Crystal record: LaMnIn5 (P4/mmm)

The starting structure is a calculated one from the Alexandria database (agm002162398).

Structure relaxed by PBEsol in the program GPAW. Also run on that structure: r2SCAN+SOC (VASP) and rMS-RPBEl (VASP). Relaxed separately: the machine-learned potential PET-OMat-S.

Computing times, on virtual CPUs of a shared Intel Xeon server
Method | k-points | One run
PBEsol (GPAW) | 8×8×5 | 1.9 min on 8 CPUs
r2SCAN+SOC (VASP) | 8×8×5 | not given
rMS-RPBEl (VASP) | 8×8×5 | not given
PET-OMat-S | n/a | under 1 s on 1 CPU
PBEsol+DMFT (w2dynamics) | 8×8×4 | not given
One run is the wall time to compute the 7-atom cell from scratch, at fixed geometry with those k-points, plus any analysis of its bands, orbitals and charges, which differs between methods. DMFT's k-points and times are for primitive cells, which can have fewer atoms, and one run covers its bands and all the iterations of its loop.

The formation energy's elemental references include antiferromagnetic fcc Mn. rMS-RPBEl is a regularised meta-GGA “made simple”, meant for molecules on metals. The density of states is a broadened average over interpolated bands, and can be 20% or more from the value at the Fermi level itself. The spins were started parallel, and another order may lie lower. A review of the runs doubts the spin moment per atom from r2SCAN+SOC (VASP), as the run may have ended in a false, metastable or unconverged electronic or spin state.

The crystal is tetragonal (P4/mmm). Its primitive cell in extended XYZ format, in Å:
7
Lattice="0 0 4.6658 -4.6658 0 0 0 -7.6021 0" pbc="T T T"
Mn 0 -3.801 0
In -2.333 0 2.333
In -2.333 -2.328 0
In -2.333 -5.274 0
In 0 -2.328 2.333
In 0 -5.274 2.333
La 0 0 0

At 0 K, PET-OMat-S finds no imaginary vibration in a supercell of 56 atoms.

Property | Method and value
Formation energy (eV/atom) | PBEsol gives −0.252, PET-OMat-S gives −0.245
Spin moment per atom (μB) | PBEsol gives 0.38, r2SCAN+SOC gives 0.47, rMS-RPBEl gives 0.44
Volume per atom (Å³) | PBEsol gives 23.64, PET-OMat-S gives 25.42
Bulk modulus (GPa) | PET-OMat-S gives 52
Density of states at E_F (states/eV per atom) | PBEsol gives 0.63, r2SCAN+SOC gives 0.49, rMS-RPBEl gives 0.54

It has no band gap in PBEsol. Dynamical mean-field theory (PBEsol+DMFT in w2dynamics; U = 6 eV and J = 0.76 eV on Mn d; no 4f states) describes the paramagnet at 600 K. Such results depend on U and J. The paramagnet is a bad metal, in which d electrons of Mn scatter too strongly to form quasiparticles, so it has no mass enhancement. It has unscreened d moments of up to 2.9 μB.